Relaxed structures: ScAlO3

The Al and Sc atoms of ScAlO3 were arranged in different patterns on the sites that they share. All patterns used one cell of 20 atoms with 8 of these sites, and the atoms and the lattice relaxed.

ScAlO3 (R-3), R3 order with 64% unlike pairs, relaxed in PBE (VASP):
{"group": "R-3", "cell": {"a": 5.091, "c": 27.54}, "sites": [["Al", "6c", 0, 0, 0.0757], ["Al", "6c", 0, 0, 0.1746], ["O", "18f", 0.009, 0.6368, 0.2895], ["O", "18f", 0.0256, 0.3877, 0.5397], ["Sc", "6c", 0, 0, 0.3192], ["Sc", "6c", 0, 0, 0.4303]]}

ScAlO3 (R32), R3 order with 43% unlike pairs, relaxed in PBE (VASP):
{"group": "R32", "cell": {"a": 5.111, "c": 13.708}, "sites": [["Al", "6c", 0, 0, 0.3971], ["O", "9d", 0, 0.3288, 0], ["O", "9e", 0, 0.7191, 0.5], ["Sc", "6c", 0, 0, 0.1062]]}
